Orthorhombic BaSrHf2O6 from first principles

BaSrHf2O6 was modelled from SrHfO3 (Cmcm) by replacing 50% of the Sr by Ba in an ordered pattern.

Method
The geometry is from HSE06 (VASP, 520 eV cutoff) under symmetry constraints. Values from r2SCAN (VASP) and the machine-learned potential SevenNet-0 follow a separate relaxation.

Computing times, on virtual CPUs of a shared Intel Xeon server
Method | k-points | One run
HSE06 (VASP) | 2×2×2 | not given
r2SCAN (VASP) | 4×4×3 | not given
revTPSS (VASP) | 4×4×3 | not given
TASK (GPAW) | 4×4×3 | 17 min on 8 CPUs
DD-r2SCANH (VASP) | 2×2×2 | not given
SevenNet-0 | n/a | under 1 s on 1 CPU
One run is the wall time to compute the 20-atom cell from scratch, at fixed geometry with those k-points, plus any analysis of its bands, orbitals and charges, which differs between methods. One run of DD-r2SCANH (VASP) leaves out the run for its permittivity. Semilocal runs correct the energies, forces and stresses of HSE06 (VASP) for a coarse k-mesh, and a single run's time leaves them out.

To within 0.02 Å, the relaxed crystal has the higher symmetry I-42m. In a test of crystals so near a higher symmetry, about one in twenty had stopped over 1 meV per atom short of its minimum. The HSE06 k-mesh is coarse, which can put its gap about 0.1 eV off.

Structure
The crystal is orthorhombic (Fmm2). Its 20-atom cell in POSCAR format:
BaSrHf2O6
1.0
4.105 -4.1465 0
4.105 4.1465 0
0 0 8.212
O Sr Ba Hf
12 2 2 4
Direct
0.25 0.25 0.5
0.75 0.75 0.5
0.75 0.75 0
0.25 0.25 0
0.758 0.242 0.5349
0.258 0.742 0.4651
0.258 0.742 0.0349
0.758 0.242 0.9651
0.457 0.9731 0.75
0.5269 0.043 0.25
0.957 0.4731 0.25
0.0269 0.543 0.75
0.0001 0.9999 0.75
0.5001 0.4999 0.25
0 0 0.25
0.5 0.5 0.75
0 0.5 0.5
0 0.5 0
0.5 0 0.5
0.5 0 0

Stability
At 0 K, SevenNet-0 finds it unstable, with imaginary vibration at the zone centre (down to 27i cm⁻¹).

Properties
Property | HSE06 | r2SCAN | SevenNet-0
Band gap (eV) | 5.42 | 4.45 | n/a
Formation energy (eV/atom) | −3.546 | −3.740 | −3.414
Volume per atom (Å³) | 13.98 | 14.03 | 14.40
Harmonic-mean electron mass (m_e) | n/a | 0.604 | n/a

In HSE06 the conduction edge is mainly Hf d.